Relaxed structures: Cs4Au2AsBi

One point defect at a time was put into Cs4Au2AsBi: As vacancy; Li interstitial. The perfect cell has 32 atoms. Its lattice was held, and the atoms relaxed.

Cs4Au2AsBi (Amm2), relaxed in r2SCAN:
{"group": "Amm2", "cell": {"a": 7.144, "b": 11.549, "c": 7.903}, "sites": [["As", "2b", 0.5, 0, 0.0683], ["Au", "4c", 0.2747, 0, 0.3081], ["Bi", "2a", 0, 0, 0.5536], ["Cs", "4d", 0, 0.1627, 0.0042], ["Cs", "4e", 0.5, 0.1715, 0.659]]}

Cs4Au2AsBi (Amm2), relaxed in PBEsol:
{"group": "Amm2", "cell": {"a": 6.976, "b": 11.368, "c": 7.807}, "sites": [["As", "2b", 0.5, 0, 0.0618], ["Au", "4c", 0.2778, 0, 0.3091], ["Bi", "2a", 0, 0, 0.5571], ["Cs", "4d", 0, 0.1628, 0.0039], ["Cs", "4e", 0.5, 0.1721, 0.6597]]}

Cs4Au2AsBi (Amm2), relaxed in r2SCAN+D3(BJ):
{"group": "Amm2", "cell": {"a": 6.998, "b": 11.415, "c": 7.88}, "sites": [["As", "2b", 0.5, 0, 0.064], ["Au", "4c", 0.2756, 0, 0.3089], ["Bi", "2a", 0, 0, 0.5576], ["Cs", "4d", 0, 0.1635, 0.0007], ["Cs", "4e", 0.5, 0.1731, 0.6619]]}

A neutral As vacancy in Cs4Au2AsBi (Amm2), 32-atom cell, spin-polarized, relaxed in r2SCAN:
{"group": "Amm2", "cell": {"a": 11.549, "b": 14.288, "c": 15.806}, "sites": [["As", "2a", 0, 0, 0.2197], ["As", "2b", 0.5, 0, 0.4629], ["As", "2b", 0.5, 0, 0.9648], ["Au", "4d", 0, 0.094, 0.6003], ["Au", "4d", 0, 0.1104, 0.0976], ["Au", "4e", 0.5, 0.1104, 0.8428], ["Au", "4e", 0.5, 0.1139, 0.3437], ["Bi", "4d", 0, 0.2467, 0.4819], ["Bi", "4e", 0.5, 0.248, 0.7207], ["Cs", "4c", 0.1701, 0, 0.4211], ["Cs", "4c", 0.1732, 0, 0.9254], ["Cs", "4c", 0.3199, 0, 0.6661], ["Cs", "4c", 0.3291, 0, 0.1704], ["Cs", "8f", 0.1621, 0.2448, 0.2465], ["Cs", "8f", 0.3382, 0.2493, 0.9947]]}

A neutral As vacancy in Cs4Au2AsBi (Amm2), 32-atom cell, spin-polarized, relaxed in PBEsol:
{"group": "Amm2", "cell": {"a": 11.368, "b": 13.952, "c": 15.614}, "sites": [["As", "2a", 0, 0, 0.2259], ["As", "2b", 0.5, 0, 0.4668], ["As", "2b", 0.5, 0, 0.9681], ["Au", "4d", 0, 0.0946, 0.5956], ["Au", "4d", 0, 0.1073, 0.0992], ["Au", "4e", 0.5, 0.1091, 0.8424], ["Au", "4e", 0.5, 0.1118, 0.3432], ["Bi", "4d", 0, 0.2496, 0.4808], ["Bi", "4e", 0.5, 0.2485, 0.719], ["Cs", "4c", 0.1719, 0, 0.4201], ["Cs", "4c", 0.175, 0, 0.9262], ["Cs", "4c", 0.3226, 0, 0.6645], ["Cs", "4c", 0.3285, 0, 0.1699], ["Cs", "8f", 0.1623, 0.2473, 0.2469], ["Cs", "8f", 0.3386, 0.2498, 0.4954]]}

A neutral As vacancy in Cs4Au2AsBi (Amm2), 32-atom cell, spin-polarized, relaxed in r2SCAN+D3(BJ):
{"group": "Amm2", "cell": {"a": 11.415, "b": 13.997, "c": 15.759}, "sites": [["As", "2a", 0, 0, 0.2218], ["As", "2b", 0.5, 0, 0.4657], ["As", "2b", 0.5, 0, 0.9662], ["Au", "4d", 0, 0.0961, 0.6041], ["Au", "4d", 0, 0.1091, 0.0964], ["Au", "4e", 0.5, 0.1104, 0.842], ["Au", "4e", 0.5, 0.113, 0.3434], ["Bi", "4d", 0, 0.2472, 0.4794], ["Bi", "4e", 0.5, 0.2486, 0.7185], ["Cs", "4c", 0.1709, 0, 0.4214], ["Cs", "4c", 0.1738, 0, 0.9197], ["Cs", "4c", 0.3176, 0, 0.665], ["Cs", "4c", 0.3275, 0, 0.1679], ["Cs", "8f", 0.1631, 0.2431, 0.2489], ["Cs", "8f", 0.3374, 0.2492, 0.9966]]}

A neutral Li interstitial in Cs4Au2AsBi (Amm2), 32-atom cell, relaxed in r2SCAN:
33
Lattice="-7.1438 0 7.903 -7.1438 0 -7.903 0 -11.5492 0" pbc="T T T"
Cs -7.159 -9.683 -7.728
Cs -7.165 -1.905 -7.715
Bi -7.051 -0.014 -4.083
Cs -7.173 -7.641 -3.858
Cs -7.167 -3.939 -3.857
Au -4.847 -0.012 -2.39
Au -9.097 -0.006 -2.212
Cs -3.343 -7.731 -1.18
Cs -3.351 -3.842 -1.179
Cs -10.621 -7.768 -1.125
Cs -10.631 -3.806 -1.133
As -11.329 -0.013 -1.093
As -3.184 -0.014 -0.517
Bi -7.13 -5.781 -0.291
Cs -6.574 -9.565 -0.192
Cs -6.588 -1.996 -0.2
Li -9.461 -0.007 0.442
Au -12.279 -5.787 1.639
Au -5.121 -5.785 1.601
Au -1.871 -5.788 1.58
Au -9.096 -5.781 1.654
Cs -10.952 -9.399 2.78
Cs -10.951 -2.169 2.774
Bi -7.671 -0.007 2.816
Cs -3.596 -9.626 2.904
Cs -3.591 -1.96 2.899
As -3.487 -5.791 3.472
As -10.701 -5.783 3.569
Cs -7.149 -7.766 3.926
Cs -7.151 -3.795 3.93
Au -6.022 -0.046 5.131
Au -8.934 -0.017 5.313
Bi -7.034 -5.792 7.548

A neutral Li interstitial in Cs4Au2AsBi (Amm2), 32-atom cell, relaxed in PBEsol:
33
Lattice="-6.9758 0 7.8069 -6.9758 0 -7.8069 0 -11.368 0" pbc="T T T"
Cs -7.005 -9.522 -7.606
Cs -7.008 -1.882 -7.596
Bi -6.887 -0.013 -4.06
Cs -6.994 -7.519 -3.816
Cs -6.99 -3.877 -3.815
Au -4.7 -0.011 -2.384
Au -8.895 -0.007 -2.182
Cs -3.269 -7.617 -1.183
Cs -3.274 -3.776 -1.182
Cs -10.379 -7.653 -1.127
Cs -10.387 -3.74 -1.133
As -11.082 -0.013 -1.018
As -3.118 -0.014 -0.451
Bi -6.949 -5.691 -0.327
Cs -6.437 -9.42 -0.205
Cs -6.446 -1.962 -0.211
Li -9.214 -0.009 0.481
Au -11.971 -5.696 1.597
Au -8.894 -5.691 1.609
Au -4.971 -5.695 1.568
Au -1.855 -5.698 1.556
Cs -10.689 -9.244 2.723
Cs -10.688 -2.145 2.719
Cs -3.502 -9.468 2.848
Cs -3.5 -1.933 2.844
Bi -7.463 -0.007 2.788
As -3.41 -5.699 3.486
As -10.443 -5.694 3.556
Cs -6.977 -7.639 3.879
Cs -6.979 -3.742 3.882
Au -5.896 -0.04 5.107
Au -8.738 -0.018 5.264
Bi -6.881 -5.7 7.426

A neutral Li interstitial in Cs4Au2AsBi (Amm2), 32-atom cell, relaxed in r2SCAN+D3(BJ):
33
Lattice="-6.9983 0 7.8797 -6.9983 0 -7.8797 0 -11.4146 0" pbc="T T T"
Cs -7.04 -9.55 -7.644
Cs -7.044 -1.903 -7.63
Bi -6.939 -0.013 -4.087
Cs -7.02 -7.558 -3.829
Cs -7.017 -3.886 -3.83
Au -4.733 -0.01 -2.419
Au -8.925 -0.004 -2.168
Cs -10.41 -7.698 -1.159
Cs -3.273 -7.662 -1.229
Cs -3.28 -3.778 -1.226
Cs -10.42 -3.74 -1.167
As -11.103 -0.012 -0.974
As -3.135 -0.014 -0.478
Bi -6.975 -5.713 -0.343
Cs -6.431 -9.445 -0.18
Cs -6.443 -1.979 -0.189
Li -9.214 -0.01 0.503
Au -12.027 -5.719 1.606
Au -8.905 -5.714 1.621
Au -5.005 -5.718 1.573
Au -1.842 -5.723 1.557
Cs -10.737 -9.282 2.706
Cs -10.736 -2.152 2.703
Bi -7.47 -0.007 2.825
Cs -3.53 -9.507 2.867
Cs -3.529 -1.942 2.861
As -3.419 -5.724 3.485
As -10.479 -5.717 3.563
Cs -6.998 -7.681 3.939
Cs -7.002 -3.748 3.943
Au -5.901 -0.048 5.2
Au -8.762 -0.018 5.304
Bi -6.896 -5.724 7.476
